Relaxed structures: Ga2TeSe

In strained Ga2TeSe, one Te atom in 7 was replaced by As, I or Bi. All runs used one cell of 28 atoms, in which the atoms and the lattice normal to the strained plane relaxed.

As substituting for Te in Ga2TeSe (R3m), under -1% of biaxial strain in the (0001) plane (on the ordered crystal's own axes), 1 in 7, relaxed in PBE+D3(BJ) (GPAW):
{"group": "R3", "cell": {"a": 10.315, "c": 24.06}, "sites": [["As", "3a", 0, 0, 0.8858], ["Ga", "3a", 0, 0, 0.6109], ["Ga", "3a", 0, 0, 0.7126], ["Ga", "9b", 0.0483, 0.8094, 0.3784], ["Ga", "9b", 0.0499, 0.8101, 0.2767], ["Ga", "9b", 0.145, 0.4306, 0.7098], ["Ga", "9b", 0.1602, 0.4505, 0.6077], ["Se", "3a", 0, 0, 0.0925], ["Se", "9b", 0.0488, 0.8099, 0.7585], ["Se", "9b", 0.1422, 0.4273, 0.091], ["Te", "9b", 0.0513, 0.8113, 0.5546], ["Te", "9b", 0.1421, 0.4254, 0.8881]]}

I substituting for Te in Ga2TeSe (R3m), under -1% of biaxial strain in the (0001) plane (on the ordered crystal's own axes), 1 in 7, relaxed in PBE+D3(BJ) (GPAW):
{"group": "R3", "cell": {"a": 10.315, "c": 24.528}, "sites": [["Ga", "3a", 0, 0, 0.6086], ["Ga", "3a", 0, 0, 0.7091], ["Ga", "9b", 0.0481, 0.8096, 0.2766], ["Ga", "9b", 0.0483, 0.81, 0.3771], ["Ga", "9b", 0.1262, 0.4082, 0.6128], ["Ga", "9b", 0.1418, 0.427, 0.7131], ["I", "3a", 0, 0, 0.8912], ["Se", "3a", 0, 0, 0.0909], ["Se", "9b", 0.0452, 0.8103, 0.7571], ["Se", "9b", 0.1446, 0.4302, 0.0908], ["Te", "9b", 0.0468, 0.808, 0.5522], ["Te", "9b", 0.1448, 0.4296, 0.8859]]}

Bi substituting for Te in Ga2TeSe (R3m), under -1% of biaxial strain in the (0001) plane (on the ordered crystal's own axes), 1 in 7, relaxed in PBE+D3(BJ) (GPAW):
{"group": "R3", "cell": {"a": 10.315, "c": 24.398}, "sites": [["Bi", "3a", 0, 0, 0.8745], ["Ga", "3a", 0, 0, 0.6112], ["Ga", "3a", 0, 0, 0.7112], ["Ga", "9b", 0.0456, 0.808, 0.2777], ["Ga", "9b", 0.0473, 0.8101, 0.3781], ["Ga", "9b", 0.1437, 0.4307, 0.7101], ["Ga", "9b", 0.1542, 0.4434, 0.6095], ["Se", "3a", 0, 0, 0.0918], ["Se", "9b", 0.0484, 0.8094, 0.757], ["Se", "9b", 0.1423, 0.4282, 0.091], ["Te", "9b", 0.0491, 0.8105, 0.5562], ["Te", "9b", 0.1407, 0.4284, 0.8894]]}
